Relaxed structures: Cu2HgSiTe4

In Cu2HgSiTe4, every Cu atom was replaced by Ag or Au. Each began in the structure of Cu2HgSiTe4, and the atoms and the lattice relaxed within its symmetry.

Cu2HgSiTe4 (I-42m), relaxed in LDA (SIESTA):
{"group": "I-42m", "cell": {"a": 6.042, "c": 11.659}, "sites": [["Cu", "4d", 0, 0.5, 0.25], ["Hg", "2a", 0, 0, 0], ["Si", "2b", 0, 0, 0.5], ["Te", "8i", 0.2333, 0.2333, 0.6365]]}

Ag2HgSiTe4 (I-42m), relaxed in PBEsol (Quantum ESPRESSO):
{"group": "I-42m", "cell": {"a": 6.292, "c": 12.446}, "sites": [["Ag", "4d", 0, 0.5, 0.25], ["Hg", "2a", 0, 0, 0], ["Si", "2b", 0, 0, 0.5], ["Te", "8i", 0.2282, 0.2282, 0.6237]]}

Ag2HgSiTe4 (I-42m), relaxed in PBE (GPAW):
{"group": "I-42m", "cell": {"a": 6.395, "c": 12.651}, "sites": [["Ag", "4d", 0, 0.5, 0.25], ["Hg", "2a", 0, 0, 0], ["Si", "2b", 0, 0, 0.5], ["Te", "8i", 0.2261, 0.2261, 0.6229]]}

Ag2HgSiTe4 (I-42m), relaxed in r2SCAN+D3(BJ) (VASP):
{"group": "I-42m", "cell": {"a": 6.284, "c": 12.545}, "sites": [["Ag", "4d", 0, 0.5, 0.25], ["Hg", "2a", 0, 0, 0], ["Si", "2b", 0, 0, 0.5], ["Te", "8i", 0.2267, 0.2267, 0.6223]]}

Ag2HgSiTe4 (I-42m), relaxed in LDA (SIESTA):
{"group": "I-42m", "cell": {"a": 6.174, "c": 12.375}, "sites": [["Ag", "4d", 0, 0.5, 0.25], ["Hg", "2a", 0, 0, 0], ["Si", "2b", 0, 0, 0.5], ["Te", "8i", 0.2317, 0.2317, 0.6241]]}

Au2HgSiTe4 (I-42m), relaxed in PBEsol (Quantum ESPRESSO):
{"group": "I-42m", "cell": {"a": 6.321, "c": 12.21}, "sites": [["Au", "4d", 0, 0.5, 0.25], ["Hg", "2a", 0, 0, 0], ["Si", "2b", 0, 0, 0.5], ["Te", "8i", 0.2296, 0.2296, 0.6262]]}

Au2HgSiTe4 (I-42m), relaxed in PBE (GPAW):
{"group": "I-42m", "cell": {"a": 6.416, "c": 12.394}, "sites": [["Au", "4d", 0, 0.5, 0.25], ["Hg", "2a", 0, 0, 0], ["Si", "2b", 0, 0, 0.5], ["Te", "8i", 0.2276, 0.2276, 0.626]]}

Au2HgSiTe4 (I-42m), relaxed in r2SCAN+D3(BJ) (VASP):
{"group": "I-42m", "cell": {"a": 6.317, "c": 12.18}, "sites": [["Au", "4d", 0, 0.5, 0.25], ["Hg", "2a", 0, 0, 0], ["Si", "2b", 0, 0, 0.5], ["Te", "8i", 0.2284, 0.2284, 0.6257]]}

Au2HgSiTe4 (I-42m), relaxed in LDA (SIESTA):
{"group": "I-42m", "cell": {"a": 6.227, "c": 12.208}, "sites": [["Au", "4d", 0, 0.5, 0.25], ["Hg", "2a", 0, 0, 0], ["Si", "2b", 0, 0, 0.5], ["Te", "8i", 0.2331, 0.2331, 0.6253]]}
